Relaxed structures: IF5

Biaxial strain was applied to IF5 in the (001) plane. Positive strain is tensile. The atoms and the rest of the lattice relaxed, so that the only stress is the imposed one.

IF5 (Cmc21), relaxed in HSE06+D3 (VASP):
{"group": "Cmc2_1", "cell": {"a": 6.654, "b": 7.169, "c": 8.543}, "sites": [["F", "4a", 0, 0.034, 0.1974], ["F", "4a", 0, 0.3469, 0.8476], ["F", "4a", 0, 0.3597, 0.1323], ["F", "8b", 0.2204, 0.303, 0.5158], ["I", "4a", 0, 0.1609, 0.0005]]}

IF5 (Cmc21), relaxed in rev-vdW-DF2 (Quantum ESPRESSO):
{"group": "Cmc2_1", "cell": {"a": 6.659, "b": 7.126, "c": 8.426}, "sites": [["F", "4a", 0, 0.0216, 0.796], ["F", "4a", 0, 0.35, 0.1584], ["F", "4a", 0, 0.3603, 0.8601], ["F", "8b", 0.2131, 0.3056, 0.4879], ["I", "4a", 0, 0.1579, 0.0004]]}

IF5 (Cmc21), relaxed in r2SCAN+D3(BJ) (VASP):
{"group": "Cmc2_1", "cell": {"a": 6.473, "b": 6.748, "c": 8.553}, "sites": [["F", "4a", 0, 0.0251, 0.7981], ["F", "4a", 0, 0.3528, 0.1541], ["F", "4a", 0, 0.3698, 0.8673], ["F", "8b", 0.2109, 0.3001, 0.4862], ["I", "4a", 0, 0.1562, 0.9989]]}

IF5 (Cmc21), relaxed in LDA (SIESTA):
{"group": "Cmc2_1", "cell": {"a": 6.302, "b": 6.606, "c": 8.047}, "sites": [["F", "4a", 0, 0.002, 0.2242], ["F", "4a", 0, 0.3623, 0.8341], ["F", "4a", 0, 0.3667, 0.1513], ["F", "8b", 0.1934, 0.3028, 0.5017], ["I", "4a", 0, 0.1497, 0.9964]]}

IF5 (Cmc21), +1% biaxial strain in the (001) plane, relaxed in HSE06+D3 (VASP):
{"group": "Cmc2_1", "cell": {"a": 6.721, "b": 7.241, "c": 8.496}, "sites": [["F", "4a", 0, 0.0358, 0.8022], ["F", "4a", 0, 0.3467, 0.1534], ["F", "4a", 0, 0.3589, 0.8671], ["F", "8b", 0.2231, 0.3027, 0.484], ["I", "4a", 0, 0.1622, 0.9999]]}

IF5 (Cmc21), +1% biaxial strain in the (001) plane, relaxed in rev-vdW-DF2 (Quantum ESPRESSO):
{"group": "Cmc2_1", "cell": {"a": 6.725, "b": 7.197, "c": 8.38}, "sites": [["F", "4a", 0, 0.0223, 0.2039], ["F", "4a", 0, 0.3497, 0.8409], ["F", "4a", 0, 0.3586, 0.1408], ["F", "8b", 0.2157, 0.3061, 0.5123], ["I", "4a", 0, 0.1589, 0.9991]]}

IF5 (Cmc21), +1% biaxial strain in the (001) plane, relaxed in r2SCAN+D3(BJ) (VASP):
{"group": "Cmc2_1", "cell": {"a": 6.538, "b": 6.816, "c": 8.516}, "sites": [["F", "4a", 0, 0.0268, 0.2024], ["F", "4a", 0, 0.3516, 0.8449], ["F", "4a", 0, 0.3688, 0.1328], ["F", "8b", 0.2135, 0.3006, 0.5141], ["I", "4a", 0, 0.1571, 0.0009]]}

IF5 (Cmc21), +1% biaxial strain in the (001) plane, relaxed in LDA (SIESTA):
{"group": "Cmc2_1", "cell": {"a": 6.365, "b": 6.667, "c": 7.996}, "sites": [["F", "4a", 0, 0.0013, 0.2249], ["F", "4a", 0, 0.3622, 0.8332], ["F", "4a", 0, 0.3648, 0.1528], ["F", "8b", 0.1957, 0.3043, 0.5013], ["I", "4a", 0, 0.1508, 0.9958]]}

IF5 (Cmc21), +2% biaxial strain in the (001) plane, relaxed in HSE06+D3 (VASP):
{"group": "Cmc2_1", "cell": {"a": 6.787, "b": 7.313, "c": 8.446}, "sites": [["F", "4a", 0, 0.0369, 0.8022], ["F", "4a", 0, 0.347, 0.1541], ["F", "4a", 0, 0.3576, 0.8661], ["F", "8b", 0.2257, 0.3025, 0.484], ["I", "4a", 0, 0.1635, 0.0004]]}

IF5 (Cmc21), +2% biaxial strain in the (001) plane, relaxed in rev-vdW-DF2 (Quantum ESPRESSO):
{"group": "Cmc2_1", "cell": {"a": 6.792, "b": 7.268, "c": 8.333}, "sites": [["F", "4a", 0, 0.0229, 0.2039], ["F", "4a", 0, 0.3496, 0.8402], ["F", "4a", 0, 0.357, 0.1418], ["F", "8b", 0.2184, 0.3063, 0.5124], ["I", "4a", 0, 0.16, 0.9986]]}

IF5 (Cmc21), +2% biaxial strain in the (001) plane, relaxed in r2SCAN+D3(BJ) (VASP):
{"group": "Cmc2_1", "cell": {"a": 6.602, "b": 6.884, "c": 8.476}, "sites": [["F", "4a", 0, 0.0291, 0.2031], ["F", "4a", 0, 0.3507, 0.8438], ["F", "4a", 0, 0.3683, 0.1329], ["F", "8b", 0.2161, 0.3007, 0.5144], ["I", "4a", 0, 0.1584, 0.0007]]}

IF5 (Cmc21), +2% biaxial strain in the (001) plane, relaxed in LDA (SIESTA):
{"group": "Cmc2_1", "cell": {"a": 6.428, "b": 6.733, "c": 7.94}, "sites": [["F", "4a", 0, 0.0018, 0.2261], ["F", "4a", 0, 0.3612, 0.8318], ["F", "4a", 0, 0.3634, 0.154], ["F", "8b", 0.1983, 0.3051, 0.501], ["I", "4a", 0, 0.152, 0.9954]]}

IF5 (Cmc21), +3% biaxial strain in the (001) plane, relaxed in HSE06+D3 (VASP):
{"group": "Cmc2_1", "cell": {"a": 6.854, "b": 7.385, "c": 8.397}, "sites": [["F", "4a", 0, 0.0397, 0.8015], ["F", "4a", 0, 0.3474, 0.1553], ["F", "4a", 0, 0.3578, 0.8656], ["F", "8b", 0.2284, 0.301, 0.4838], ["I", "4a", 0, 0.1657, 0.0007]]}

IF5 (Cmc21), +3% biaxial strain in the (001) plane, relaxed in rev-vdW-DF2 (Quantum ESPRESSO):
{"group": "Cmc2_1", "cell": {"a": 6.859, "b": 7.339, "c": 8.285}, "sites": [["F", "4a", 0, 0.0244, 0.2043], ["F", "4a", 0, 0.3492, 0.8391], ["F", "4a", 0, 0.356, 0.1426], ["F", "8b", 0.221, 0.3062, 0.5125], ["I", "4a", 0, 0.1611, 0.9983]]}

IF5 (Cmc21), +3% biaxial strain in the (001) plane, relaxed in r2SCAN+D3(BJ) (VASP):
{"group": "Cmc2_1", "cell": {"a": 6.667, "b": 6.951, "c": 8.434}, "sites": [["F", "4a", 0, 0.0326, 0.2044], ["F", "4a", 0, 0.3492, 0.8421], ["F", "4a", 0, 0.3686, 0.1325], ["F", "8b", 0.2187, 0.3004, 0.5148], ["I", "4a", 0, 0.1598, 0.0007]]}

IF5 (Cmc21), +3% biaxial strain in the (001) plane, other dimensions held, relaxed in HSE06+D3 (VASP):
{"group": "Cmc2_1", "cell": {"a": 6.854, "b": 7.385, "c": 8.544}, "sites": [["F", "4a", 0, 0.037, 0.8045], ["F", "4a", 0, 0.3446, 0.152], ["F", "4a", 0, 0.355, 0.8674], ["F", "8b", 0.2284, 0.3044, 0.4834], ["I", "4a", 0, 0.1627, 0]]}

IF5 (Cmc21), +3% biaxial strain in the (001) plane, other dimensions held, relaxed in rev-vdW-DF2 (Quantum ESPRESSO):
{"group": "Cmc2_1", "cell": {"a": 6.859, "b": 7.339, "c": 8.426}, "sites": [["F", "4a", 0, 0.0251, 0.2022], ["F", "4a", 0, 0.3467, 0.8415], ["F", "4a", 0, 0.3562, 0.1397], ["F", "8b", 0.2211, 0.3074, 0.5133], ["I", "4a", 0, 0.1598, 0.9992]]}

IF5 (Cmc21), +3% biaxial strain in the (001) plane, other dimensions held, relaxed in r2SCAN+D3(BJ) (VASP):
{"group": "Cmc2_1", "cell": {"a": 6.667, "b": 6.951, "c": 8.555}, "sites": [["F", "4a", 0, 0.0306, 0.2013], ["F", "4a", 0, 0.3485, 0.845], ["F", "4a", 0, 0.3671, 0.1314], ["F", "8b", 0.2189, 0.3019, 0.5152], ["I", "4a", 0, 0.1584, 0.0011]]}

IF5 (Cmc21), +3% biaxial strain in the (001) plane, other dimensions held, relaxed in LDA (SIESTA):
{"group": "Cmc2_1", "cell": {"a": 6.491, "b": 6.799, "c": 8.052}, "sites": [["F", "4a", 0, 0.0031, 0.2199], ["F", "4a", 0, 0.3589, 0.8336], ["F", "4a", 0, 0.3626, 0.1516], ["F", "8b", 0.2011, 0.3074, 0.504], ["I", "4a", 0, 0.152, 0.9963]]}
